Relaxed structures: Nb4N5

In Nb4N5, one Nb atom in 16 was replaced by Na or In. All runs used one cell of 36 atoms, in which the atoms and the lattice relaxed.

Na substituting for Nb in Nb4N5 (I4/m), 1 in 16, relaxed in r2SCAN:
36
Lattice="-0.0052 -6.8871 4.2791 -0.0052 -6.8871 -4.2791 6.9325 0.0052 -4.2791" pbc="T T T"
N 4.88 -7.555 -6.419
N 6.262 -4.827 -6.419
N 5.708 -9.63 -4.376
Nb 4.962 -7.557 -4.27
N 6.926 -6.89 -4.267
N 4.078 -5.539 -4.262
Nb 6.209 -4.894 -4.318
Nb 6.204 -11.781 -4.241
N 2.803 -8.182 -4.245
Nb 1.915 -6.148 -4.247
N 5.714 -2.743 -4.182
Nb 4.279 -12.418 -2.14
Nb 1.318 -11.147 -2.14
N 3.297 -10.379 -2.14
Na 5.472 -9.616 -2.14
N 0.774 -9.054 -2.14
Nb 2.805 -8.549 -2.14
N 4.697 -7.503 -2.14
N 2.132 -6.204 -2.14
Nb 4.183 -5.398 -2.14
N 6.223 -4.777 -2.14
Nb 1.446 -4.14 -2.14
N 3.423 -3.427 -2.14
Nb 5.368 -2.705 -2.14
Nb 2.792 -1.448 -2.14
Nb 0.74 -1.963 -0.109
N 1.307 -10.961 0.008
N 2.803 -8.182 -0.034
Nb 4.962 -7.557 -0.009
N 6.926 -6.89 -0.012
Nb 1.915 -6.148 -0.032
N 4.078 -5.539 -0.017
N 1.312 -4.074 -0.008
Nb 0.734 -8.85 0.109
N 0.698 -8.955 2.14
N 2.182 -6.208 2.14

Na substituting for Nb in Nb4N5 (I4/m), 1 in 16, relaxed in PBEsol:
36
Lattice="-0.0045 -6.8212 4.2653 -0.0045 -6.8212 -4.2653 6.871 0.0045 -4.2653" pbc="T T T"
N 4.86 -7.475 -6.398
N 6.211 -4.795 -6.398
N 5.633 -9.551 -4.341
Nb 4.902 -7.505 -4.264
N 6.862 -6.819 -4.255
N 4.046 -5.469 -4.252
Nb 6.15 -4.832 -4.292
Nb 6.146 -11.654 -4.239
N 2.79 -8.13 -4.244
Nb 1.926 -6.095 -4.236
N 5.638 -2.73 -4.19
Nb 4.218 -12.281 -2.133
Nb 1.328 -11.022 -2.133
N 3.274 -10.276 -2.133
Na 5.429 -9.523 -2.133
N 0.721 -8.948 -2.133
Nb 2.774 -8.414 -2.133
N 4.664 -7.429 -2.133
N 2.095 -6.176 -2.133
Nb 4.136 -5.344 -2.133
N 6.176 -4.758 -2.133
Nb 1.413 -4.112 -2.133
N 3.4 -3.39 -2.133
Nb 5.362 -2.683 -2.133
Nb 2.779 -1.427 -2.133
Nb 0.731 -1.942 -0.088
N 1.312 -10.858 0.005
N 2.79 -8.13 -0.021
Nb 4.902 -7.505 -0.001
N 6.862 -6.819 -0.011
Nb 1.926 -6.095 -0.029
N 4.046 -5.469 -0.013
N 1.317 -4.036 -0.005
Nb 0.726 -8.764 0.088
N 0.708 -8.869 2.133
N 2.137 -6.156 2.133

Na substituting for Nb in Nb4N5 (I4/m), 1 in 16, relaxed in HSE06:
36
Lattice="-0.0022 -6.8475 4.2571 -0.0022 -6.8475 -4.2571 6.8891 0.0022 -4.2571" pbc="T T T"
N 4.866 -7.513 -6.386
N 6.229 -4.802 -6.386
N 5.681 -9.577 -4.359
Nb 4.934 -7.507 -4.261
Nb 6.176 -4.878 -4.292
Nb 6.174 -11.725 -4.222
N 2.785 -8.136 -4.217
Nb 1.9 -6.105 -4.233
N 4.05 -5.511 -4.238
N 5.683 -2.729 -4.155
Nb 4.269 -12.359 -2.129
Nb 1.312 -11.084 -2.129
N 3.273 -10.314 -2.129
Na 5.433 -9.562 -2.129
N 0.778 -9 -2.129
Nb 2.787 -8.5 -2.129
N 4.666 -7.453 -2.129
N 2.121 -6.166 -2.129
Nb 4.159 -5.37 -2.129
N 6.186 -4.752 -2.129
Nb 1.438 -4.113 -2.129
N 3.403 -3.414 -2.129
Nb 5.335 -2.688 -2.129
Nb 2.774 -1.444 -2.129
Nb 0.742 -1.965 -0.121
N 1.309 -10.895 0.008
N 2.785 -8.136 -0.04
Nb 4.934 -7.507 0.004
N -0.001 -6.862 0.015
Nb 1.9 -6.105 -0.024
N 4.05 -5.511 -0.02
N 1.311 -4.047 -0.008
Nb 0.74 -8.813 0.121
N 0.683 -8.896 2.129
N 2.169 -6.175 2.129
N -0.001 -6.862 4.242

Na substituting for Nb in Nb4N5 (I4/m), 1 in 16, relaxed in HSE12:
36
Lattice="-0.0017 -6.8425 4.2499 -0.0017 -6.8425 -4.2499 6.8832 0.0016 -4.2499" pbc="T T T"
N 4.858 -7.509 -6.375
N 6.224 -4.795 -6.375
N 5.68 -9.567 -4.356
Nb 4.938 -7.494 -4.258
Nb 6.171 -4.879 -4.287
Nb 6.169 -11.722 -4.213
N 2.78 -8.126 -4.208
Nb 1.895 -6.097 -4.226
N 4.045 -5.51 -4.228
N 5.682 -2.724 -4.144
Nb 4.271 -12.352 -2.125
Nb 1.309 -11.079 -2.125
N 3.268 -10.306 -2.125
Na 5.426 -9.554 -2.125
N 0.787 -8.994 -2.125
Nb 2.785 -8.498 -2.125
N 4.66 -7.445 -2.125
N 2.12 -6.158 -2.125
Nb 4.156 -5.367 -2.125
N 6.18 -4.745 -2.125
Nb 1.441 -4.106 -2.125
N 3.399 -3.414 -2.125
Nb 5.323 -2.686 -2.125
Nb 2.767 -1.446 -2.125
Nb 0.744 -1.971 -0.124
N 1.308 -10.886 0.008
N 2.78 -8.126 -0.042
Nb 4.938 -7.494 0.008
N 0.003 -6.861 0.015
Nb 1.895 -6.097 -0.024
N 4.045 -5.51 -0.022
N 1.31 -4.043 -0.008
Nb 0.743 -8.814 0.124
N 0.677 -8.892 2.125
N 2.17 -6.17 2.125
N 0.003 -6.861 4.234

In substituting for Nb in Nb4N5 (I4/m), 1 in 16, relaxed in r2SCAN:
36
Lattice="-0.0075 -6.912 4.2745 -0.0075 -6.912 -4.2745 6.9544 0.0075 -4.2745" pbc="T T T"
N 4.836 -7.543 -6.412
N 6.287 -4.809 -6.412
Nb 4.976 -7.604 -4.371
Nb 6.221 -11.881 -4.259
N 5.683 -9.691 -4.317
N 2.826 -8.223 -4.287
N -0.002 -6.931 -4.264
N 4.108 -5.582 -4.268
Nb 6.228 -4.969 -4.29
Nb 1.951 -6.186 -4.25
N 5.691 -2.779 -4.232
Nb 4.079 -12.275 -2.137
Nb 1.49 -11.079 -2.137
N 3.462 -10.353 -2.137
In 5.522 -9.577 -2.137
N 0.598 -9.037 -2.137
Nb 2.703 -8.46 -2.137
N 4.72 -7.515 -2.137
N 2.123 -6.272 -2.137
Nb 4.191 -5.448 -2.137
N 6.262 -4.778 -2.137
Nb 1.519 -4.165 -2.137
N 3.464 -3.465 -2.137
Nb 5.4 -2.738 -2.137
Nb 2.766 -1.5 -2.137
Nb 0.745 -8.879 -0.056
N 1.303 -11.024 0.001
N 2.826 -8.223 0.013
N -0.002 -6.931 -0.011
Nb 1.951 -6.186 -0.025
N 4.108 -5.582 -0.007
N 1.311 -4.112 -0.001
Nb 4.976 -7.604 0.096
Nb 0.752 -1.967 0.056
N 0.737 -9.048 2.137
N 2.145 -6.287 2.137

In substituting for Nb in Nb4N5 (I4/m), 1 in 16, relaxed in PBEsol:
36
Lattice="-0.0059 -6.849 4.2665 -0.0059 -6.849 -4.2665 6.886 0.0058 -4.2665" pbc="T T T"
N 4.828 -7.485 -6.4
N 6.237 -4.795 -6.4
Nb 6.162 -11.764 -4.255
N 5.615 -9.61 -4.309
N 2.809 -8.17 -4.274
Nb 4.912 -7.533 -4.346
N 4.066 -5.507 -4.254
Nb 6.168 -4.915 -4.278
Nb 1.953 -6.132 -4.246
N 5.621 -2.761 -4.224
Nb 4.08 -12.226 -2.133
Nb 1.447 -10.994 -2.133
N 3.396 -10.286 -2.133
In 5.437 -9.514 -2.133
N 0.604 -8.937 -2.133
Nb 2.675 -8.35 -2.133
N 4.686 -7.443 -2.133
N 2.088 -6.216 -2.133
Nb 4.141 -5.382 -2.133
N 6.211 -4.758 -2.133
Nb 1.49 -4.13 -2.133
N 3.433 -3.41 -2.133
Nb 5.388 -2.709 -2.133
Nb 2.744 -1.446 -2.133
N 1.31 -10.921 0.003
Nb 0.74 -8.803 -0.034
N 2.809 -8.17 0.007
N 0 -6.863 -0.003
Nb 1.953 -6.132 -0.02
N 4.066 -5.507 -0.013
N 1.316 -4.072 -0.003
Nb 0.746 -1.954 0.034
N 0.006 -0.014 0.003
Nb 4.912 -7.533 0.079
N 0.716 -8.952 2.133
N 2.09 -6.221 2.133

In substituting for Nb in Nb4N5 (I4/m), 1 in 16, relaxed in HSE06:
36
Lattice="-0.008 -6.8676 4.2521 -0.008 -6.8676 -4.2521 6.9099 0.008 -4.2521" pbc="T T T"
N 4.806 -7.486 -6.378
N 6.251 -4.781 -6.378
Nb 4.945 -7.557 -4.353
N 5.645 -9.633 -4.295
N 2.81 -8.17 -4.262
Nb 6.185 -4.938 -4.266
Nb 6.177 -11.806 -4.238
N 0 -6.889 -4.241
Nb 1.936 -6.138 -4.232
N 4.074 -5.547 -4.245
N 5.653 -2.765 -4.209
Nb 4.05 -12.192 -2.126
Nb 1.478 -11.016 -2.126
N 3.435 -10.282 -2.126
In 5.486 -9.514 -2.126
N 0.595 -8.978 -2.126
Nb 2.683 -8.406 -2.126
N 4.688 -7.46 -2.126
N 2.109 -6.24 -2.126
Nb 4.16 -5.409 -2.126
N 6.225 -4.749 -2.126
Nb 1.512 -4.14 -2.126
N 3.446 -3.441 -2.126
Nb 5.37 -2.711 -2.126
Nb 2.746 -1.491 -2.126
N 1.296 -10.945 0.003
Nb 0.743 -8.829 -0.048
N 2.81 -8.17 0.01
N 0 -6.889 -0.011
Nb 1.936 -6.138 -0.02
N 4.074 -5.547 -0.007
N 1.304 -4.078 -0.003
Nb 0.751 -1.961 0.048
Nb 4.945 -7.557 0.1
N 0.725 -8.987 2.126
N 2.129 -6.257 2.126

In substituting for Nb in Nb4N5 (I4/m), 1 in 16, relaxed in HSE12:
36
Lattice="-0.009 -6.8624 4.2444 -0.009 -6.8624 -4.2444 6.9026 0.009 -4.2444" pbc="T T T"
N 4.794 -7.476 -6.367
N 6.244 -4.771 -6.367
N 5.639 -9.624 -4.286
N 2.806 -8.159 -4.254
Nb 4.942 -7.552 -4.348
Nb 6.176 -4.935 -4.258
Nb 6.167 -11.798 -4.231
N 0 -6.886 -4.232
Nb 1.929 -6.13 -4.228
N 4.067 -5.548 -4.238
N 5.648 -2.762 -4.203
Nb 4.041 -12.173 -2.122
Nb 1.477 -11.01 -2.122
N 3.432 -10.267 -2.122
In 5.481 -9.503 -2.122
N 0.593 -8.973 -2.122
Nb 2.678 -8.402 -2.122
N 4.68 -7.454 -2.122
N 2.11 -6.236 -2.122
Nb 4.158 -5.405 -2.122
N 6.217 -4.743 -2.122
Nb 1.51 -4.139 -2.122
N 3.443 -3.442 -2.122
Nb 5.362 -2.705 -2.122
Nb 2.742 -1.497 -2.122
N 1.291 -10.934 0.003
Nb 0.743 -8.823 -0.047
N 2.806 -8.159 0.01
N 0 -6.886 -0.012
Nb 1.929 -6.13 -0.017
N 4.067 -5.548 -0.006
N 1.3 -4.072 -0.003
Nb 0.752 -1.961 0.047
Nb 4.942 -7.552 0.104
N 0.722 -8.982 2.122
N 2.13 -6.256 2.122
